Crystal record: AlHfZrNbO8 (I-4)

This crystal was modelled from AlZr2NbO8 (I-4; itself made from ZrGeO4 by substitution) by replacing 50% of the Zr by Hf in an ordered pattern.

How was it computed?
r2SCAN: meta-GGA DFT (VASP), gave the structure
HSE06@PBE: hybrid DFT (GPAW), at the r2SCAN geometry
PBEsol: plane-wave DFT (VASP), relaxed for itself

Computing times, on virtual CPUs of a shared server
Method | k-points | One run
r2SCAN (VASP) | 6×6×6 | not given
r2SCAN (GPAW) | 6×6×6 | 22 min on 8 CPUs
PBEsol (VASP) | 6×6×6 | not given
mBJ (VASP) | 6×6×6 | not given
HSE06@PBE (GPAW) | 3×3×3 | 3 min on 4 CPUs
One run is the wall time to compute the 12-atom cell from scratch, at fixed geometry with those k-points, plus any analysis of its bands, orbitals and charges, which differs between methods.

A machine-learned potential finds that this structure, once disturbed, distorts and gains at least 9 meV per atom. The HSE06@PBE k-mesh misses a band edge, which was reached by a step of 0.32 eV along the r2SCAN bands.

Where are the atoms?
The crystal is tetragonal (I-4). Its primitive cell in POSCAR format:
AlHfZrNbO8
1.0
0 0 4.937
0 -4.937 0
5.1883 2.4685 -2.4685
O Al Hf Zr Nb
8 1 1 1 1
Direct
0.8604 0.9182 0.3245
0.1942 0.0972 0.8264
0.6323 0.7292 0.8264
0.4641 0.4063 0.3245
0.2708 0.8058 0.1736
0.0818 0.5359 0.6755
0.5937 0.1396 0.6755
0.9028 0.3677 0.1736
0.75 0.25 0.5
0.25 0.75 0.5
0.5 0.5 0
0 0 0

What is known of its stability?
At 0 K, the machine-learned potential SevenNet-l3i5 finds it unstable against strain.

What does the calculation predict?
Band gap (eV): r2SCAN gives 3.38, HSE06@PBE gives 4.95, PBEsol gives 2.96
Formation energy (eV/atom): r2SCAN gives −3.470, PBEsol gives −3.252
Volume per atom (Å³): r2SCAN gives 10.54, PBEsol gives 10.43
Harmonic-mean electron mass (m_e): r2SCAN gives 1.420, PBEsol gives 1.330

In r2SCAN the gap is indirect; the valence edge is mainly O p; the conduction edge is mainly Nb d.